Relaxed structures: In2GaPAs2

One point defect at a time was put into In2GaPAs2: P vacancy (next to 3 Ga and 1 In); In-on-Ga antisite (next to 3 As and 1 P); P-on-As antisite (site 1 of 4). The perfect cell has 24 atoms. Its lattice was held, and the atoms relaxed.

A neutral P vacancy (next to 3 Ga and 1 In) in In2GaPAs2 (Pm), 24-atom cell, relaxed in r2SCAN:
23
Lattice="0 -8.3351 0 7.213 -4.1676 0.0029 0.0041 4.1676 10.2382" pbc="T T T"
In 6.103 -6.251 0.663
In 6.153 -10.419 0.758
In 2.323 -8.276 0.865
In 2.323 -4.227 0.865
As 6.051 -6.251 3.295
As 6.084 -10.419 3.449
As 2.214 -8.117 3.524
As 2.214 -4.385 3.524
In 4.718 -8.319 4.164
In 4.718 -4.184 4.164
In 1.274 -2.084 4.271
In 0.945 -6.251 5.21
As 4.824 -4.155 6.856
P 1.232 -2.084 6.859
As 4.824 -0.013 6.856
Ga 0.057 -4.08 7.544
Ga 0.057 -0.087 7.544
Ga 3.544 -2.084 7.666
Ga 3.998 -6.251 7.834
P 0.049 -4.174 9.947
P 0.049 0.007 9.947
As 3.622 -2.084 10.095
As 3.614 -6.251 10.236

A neutral P vacancy (next to 3 Ga and 1 In) in In2GaPAs2 (Pm), 24-atom cell, relaxed in PBEsol:
23
Lattice="0 -8.3041 0 7.192 -4.1521 0.0033 0.0047 4.1521 10.21" pbc="T T T"
As 3.614 -10.38 0.019
In 6.099 -6.228 0.657
In 6.162 -10.38 0.751
In 2.316 -8.242 0.86
In 2.316 -4.215 0.86
As 6.049 -6.228 3.286
As 6.098 -10.38 3.457
As 2.169 -8.027 3.517
As 2.169 -4.429 3.517
In 4.676 -8.29 4.141
In 4.676 -4.166 4.141
In 1.296 -2.076 4.254
In 0.873 -6.228 5.375
As 4.81 -4.134 6.825
P 1.232 -2.076 6.828
As 4.81 -0.018 6.825
Ga 0.082 -4.094 7.485
Ga 0.082 -0.058 7.485
Ga 3.529 -2.076 7.628
Ga 3.99 -6.228 7.816
P 0.058 -4.163 9.898
P 0.058 0.011 9.898
As 3.62 -2.076 10.06

A neutral In-on-Ga antisite (next to 3 As and 1 P) in In2GaPAs2 (Pm), 24-atom cell, relaxed in r2SCAN:
24
Lattice="0 -8.3351 0 7.213 -4.1676 0.0029 0.0041 4.1676 10.2382" pbc="T T T"
As 3.593 -2.084 0.012
In 6.083 -10.419 0.716
In 6.061 -6.251 0.723
In 2.344 -8.313 0.839
In 2.344 -4.19 0.839
As 6.048 -10.419 3.321
As 6.039 -6.251 3.352
As 2.375 -4.179 3.458
As 2.375 0.012 3.458
In 4.831 -8.35 4.279
In 4.831 -4.153 4.279
In 1.167 -6.251 4.43
In 1.193 -2.084 4.426
As 4.875 -4.08 6.905
As 4.875 -0.087 6.905
P 1.195 -2.084 6.99
P 1.089 2.084 6.967
In 3.567 -6.251 7.655
Ga 0.047 -4.175 7.712
Ga 3.563 -2.084 7.659
Ga 0.047 0.008 7.712
P 0.018 -4.171 10.072
As 3.602 -2.084 10.105
P 0.018 0.004 10.072

A neutral In-on-Ga antisite (next to 3 As and 1 P) in In2GaPAs2 (Pm), 24-atom cell, relaxed in PBEsol:
24
Lattice="0 -8.3041 0 7.192 -4.1521 0.0033 0.0047 4.1521 10.21" pbc="T T T"
As 3.583 -2.076 0.011
In 6.068 -10.38 0.711
In 6.045 -6.228 0.72
In 2.334 -8.28 0.838
In 2.334 -4.176 0.838
As 6.034 -10.38 3.309
As 6.024 -6.228 3.341
As 2.368 -4.164 3.45
As 2.368 0.012 3.45
In 4.817 -8.319 4.271
In 4.817 -4.137 4.271
In 1.163 -6.228 4.427
In 1.187 -2.076 4.422
As 4.862 -4.065 6.887
As 4.862 -0.087 6.887
P 1.189 -2.076 6.973
P 1.086 2.076 6.952
In 3.555 -6.228 7.629
Ga 3.547 -2.076 7.631
Ga 0.05 -4.156 7.686
Ga 0.05 0.004 7.686
P 0.02 -4.156 10.044
P 0.02 0.004 10.044
As 3.593 -2.076 10.076

A neutral P-on-As antisite (site 1 of 4) in In2GaPAs2 (Pm), 24-atom cell, relaxed in r2SCAN:
24
Lattice="0 -8.3351 0 7.213 -4.1676 0.0029 0.0041 4.1676 10.2382" pbc="T T T"
In 6.064 -10.419 0.728
In 2.356 -8.33 0.8
In 6.059 -6.251 0.797
In 2.356 -4.173 0.8
As 6.031 -10.419 3.359
P 6.038 -6.251 3.371
As 2.386 -4.165 3.43
As 2.386 -0.002 3.43
In 4.842 -8.298 4.29
In 4.842 -4.205 4.29
In 1.193 -6.251 4.417
In 1.154 -2.084 4.404
As 4.822 -4.174 6.935
As 4.822 0.007 6.935
P 1.188 -2.084 6.985
P 1.196 2.084 6.987
Ga 3.564 -2.084 7.649
Ga 3.559 -6.251 7.666
Ga 0.047 -4.173 7.724
Ga 0.047 0.005 7.724
As 3.603 -6.251 10.11
P 0.007 -4.178 10.094
As 3.616 -2.084 10.104
P 0.007 0.01 10.094

A neutral P-on-As antisite (site 1 of 4) in In2GaPAs2 (Pm), 24-atom cell, relaxed in PBEsol:
24
Lattice="0 -8.3041 0 7.192 -4.1521 0.0033 0.0047 4.1521 10.21" pbc="T T T"
In 6.048 -10.38 0.725
In 2.346 -8.298 0.8
In 6.043 -6.228 0.799
In 2.346 -4.159 0.8
As 6.016 -10.38 3.348
P 6.023 -6.228 3.361
As 2.379 -4.149 3.422
As 2.379 -0.003 3.422
In 4.829 -8.264 4.281
In 4.829 -4.192 4.281
In 1.188 -6.228 4.414
In 1.148 -2.076 4.4
As 4.81 -4.159 6.916
As 4.81 0.007 6.916
P 1.183 -2.076 6.968
P 1.191 2.076 6.97
Ga 3.545 -6.228 7.638
Ga 3.551 -2.076 7.618
Ga 0.049 -4.157 7.697
Ga 0.049 0.005 7.697
As 3.594 -6.228 10.082
P 0.008 -4.163 10.066
As 3.609 -2.076 10.075
P 0.008 0.011 10.066
